MgSiS3 (R-3)

This crystal was built from MgSiO3 (R-3) by replacing O by S.

We optimised the atoms and lattice with plane-wave PBEsol in VASP, keeping the symmetry. We then ran the hybrid PBE0@PBE (GPAW) on the result. For comparison we relaxed it with the machine-learned potential PET-OMAD-S.

Computing times, on virtual CPUs of a shared server
Method | k-points | One run
PBEsol (VASP) | 6×6×6 | not given
mBJ (VASP) | 6×6×6 | not given
PBE0@PBE (GPAW) | 3×3×3 | 2.6 min on 4 CPUs
PET-OMAD-S | n/a | under 1 s on 1 CPU
One run is the wall time to compute the 10-atom cell from scratch, at fixed geometry with those k-points, plus any analysis of its bands, orbitals and charges, which differs between methods.

The PBE0@PBE k-mesh misses a band edge, which was reached by a step of 0.35 eV along the PBEsol bands. The formation energy's elemental references include the S8 molecule. The thermal expansion is from quasi-harmonic theory to first order, for the perfect crystal. Against 85 measured crystals, PBEsol's mean coefficient was typically 8% off in insulators and 12% in metals, mostly too low, and one time in ten a quarter off or more. The phonons were computed in supercells, with k-meshes of their own. The learned potential's expansion is only a rough guide: typically 10% off PBEsol's, and at times a third or more.

Property | Method and value
Band gap (eV) | PBEsol gives 1.51, PBE0@PBE gives 3.23
Formation energy (eV/atom) | PBEsol gives −0.903
Volume per atom (Å³) | PBEsol gives 17.60, PET-OMAD-S gives 17.56
Mean linear thermal expansion coefficient at 300 K (10⁻⁶/K) | PBEsol gives 9.82, PET-OMAD-S gives 9.85

In PBEsol the gap is indirect; the valence edge is mainly S p; the conduction edge is mainly Si s and S p.

At 0 K, PBEsol finds no imaginary vibration at the zone centre.

The crystal is trigonal, R-3 (No. 148, hexagonal axes), with a = 5.994 Å, c = 16.965 Å. Its sites are S 18f (0.3188, 0.0307, 0.2435); Mg 6c (0, 0, 0.3571); Si 6c (0, 0, 0.1603).